Relaxed structures: CrTaS4

One point defect at a time was put into CrTaS4: S vacancy (next to 3 Ta); Cr vacancy; Cr-on-Ta antisite. The perfect cell has 24 atoms. Its lattice was held, and the atoms relaxed.

A neutral S vacancy (next to 3 Ta) in CrTaS4 (P-6m2), 24-atom cell, relaxed in rev-vdW-DF2 (VASP):
{"group": "P3m1", "cell": {"a": 6.384, "c": 12.047}, "sites": [["Cr", "1a", 0, 0, 0.9984], ["Cr", "3d", 0.5, 0.0001, 0.9991], ["S", "1a", 0, 0, 0.6419], ["S", "1c", "2/3", "1/3", 0.1178], ["S", "1c", "2/3", "1/3", 0.8808], ["S", "3d", 0.0022, 0.5011, 0.3685], ["S", "3d", 0.0059, 0.5029, 0.632], ["S", "3d", 0.1663, 0.3326, 0.1174], ["S", "3d", 0.1669, 0.3338, 0.8806], ["Ta", "1c", "2/3", "1/3", 0.5022], ["Ta", "3d", 0.1594, 0.3187, 0.5008]]}

A neutral Cr vacancy in CrTaS4 (P-6m2), 24-atom cell, spin-polarized, relaxed in rev-vdW-DF2 (VASP) (doubtful: the cell, or its vacuum, may be too small for this result):
23
Lattice="6.3837 0 0 -3.1918 5.5284 0 0 0 12.0469" pbc="T T T"
Cr 1.688 2.705 0.102
Cr -1.607 2.918 0.088
Cr -0.144 5.452 0.088
S 0.021 1.786 1.225
S 1.65 4.608 1.225
S 3.25 1.803 1.522
S -1.335 4.45 1.708
S 6.373 0 4.41
S 1.583 2.765 4.41
S 4.777 2.77 4.42
S -0.016 5.526 4.42
Ta -0.015 1.838 6.024
Ta 3.185 1.841 6.02
Ta -1.614 4.611 6.034
Ta 1.588 4.613 6.024
S 3.178 0.001 7.642
S 1.593 2.759 7.621
S 4.775 2.766 7.642
S 6.368 0.003 7.65
S 0.085 2.43 10.501
S 1.125 4.231 10.501
S 3.3 1.774 10.716
S -1.853 4.749 10.841

A neutral Cr-on-Ta antisite in CrTaS4 (P-6m2), 24-atom cell, spin-polarized, relaxed in rev-vdW-DF2 (VASP):
{"group": "P-6m2", "cell": {"a": 6.384, "c": 12.047}, "sites": [["Cr", "1b", 0, 0, 0.5], ["Cr", "1c", "1/3", "2/3", 0], ["Cr", "3j", 0.3334, 0.1667, 0], ["S", "2g", 0, 0, 0.1184], ["S", "2h", "1/3", "2/3", 0.3653], ["S", "6n", 0.3212, 0.1606, 0.3716], ["S", "6n", 0.5001, 0.0001, 0.1185], ["Ta", "3k", 0.0036, 0.5018, 0.5]]}
